Relaxed structures: Ta

In pure Ta, one Ta atom in 32 was replaced by Co or Ni. All runs used one cell of 32 atoms, in which the atoms and the lattice relaxed.

Co substituting for Ta in Ta (Im-3m), 1 in 32, relaxed in r2SCAN:
{"group": "Fm-3m", "cell": {"a": 13.158}, "sites": [["Co", "4a", 0, 0, 0], ["Ta", "4b", 0, 0, 0.5], ["Ta", "8c", 0.25, 0.25, 0.25], ["Ta", "24d", 0, 0.25, 0.25], ["Ta", "24e", 0, 0, 0.2529], ["Ta", "32f", 0.122, 0.122, 0.122], ["Ta", "32f", 0.126, 0.126, 0.374]]}

Co substituting for Ta in Ta (Im-3m), 1 in 32, relaxed in PBEsol:
{"group": "Fm-3m", "cell": {"a": 13.069}, "sites": [["Co", "4a", 0, 0, 0], ["Ta", "4b", 0, 0, 0.5], ["Ta", "8c", 0.25, 0.25, 0.25], ["Ta", "24d", 0, 0.25, 0.25], ["Ta", "24e", 0, 0, 0.2525], ["Ta", "32f", 0.122, 0.122, 0.122], ["Ta", "32f", 0.1262, 0.1262, 0.3738]]}

Co substituting for Ta in Ta (Im-3m), 1 in 32, relaxed in HSE06:
{"group": "Fm-3m", "cell": {"a": 13.169}, "sites": [["Co", "4a", 0, 0, 0], ["Ta", "4b", 0, 0, 0.5], ["Ta", "8c", 0.25, 0.25, 0.25], ["Ta", "24d", 0, 0.25, 0.25], ["Ta", "24e", 0, 0, 0.2541], ["Ta", "32f", 0.1219, 0.1219, 0.1219], ["Ta", "32f", 0.126, 0.126, 0.374]]}

Ni substituting for Ta in Ta (Im-3m), 1 in 32, relaxed in r2SCAN:
{"group": "Fm-3m", "cell": {"a": 13.165}, "sites": [["Ni", "4a", 0, 0, 0], ["Ta", "4b", 0, 0, 0.5], ["Ta", "8c", 0.25, 0.25, 0.25], ["Ta", "24d", 0, 0.25, 0.25], ["Ta", "24e", 0, 0, 0.2528], ["Ta", "32f", 0.123, 0.123, 0.123], ["Ta", "32f", 0.126, 0.126, 0.374]]}

Ni substituting for Ta in Ta (Im-3m), 1 in 32, relaxed in PBEsol:
{"group": "Fm-3m", "cell": {"a": 13.075}, "sites": [["Ni", "4a", 0, 0, 0], ["Ta", "4b", 0, 0, 0.5], ["Ta", "8c", 0.25, 0.25, 0.25], ["Ta", "24d", 0, 0.25, 0.25], ["Ta", "24e", 0, 0, 0.2525], ["Ta", "32f", 0.1228, 0.1228, 0.1228], ["Ta", "32f", 0.1262, 0.1262, 0.3738]]}

Ni substituting for Ta in Ta (Im-3m), 1 in 32, relaxed in HSE06:
{"group": "Fm-3m", "cell": {"a": 13.177}, "sites": [["Ni", "4a", 0, 0, 0], ["Ta", "4b", 0, 0, 0.5], ["Ta", "8c", 0.25, 0.25, 0.25], ["Ta", "24d", 0, 0.25, 0.25], ["Ta", "24e", 0, 0, 0.2538], ["Ta", "32f", 0.1232, 0.1232, 0.1232], ["Ta", "32f", 0.1259, 0.1259, 0.3741]]}
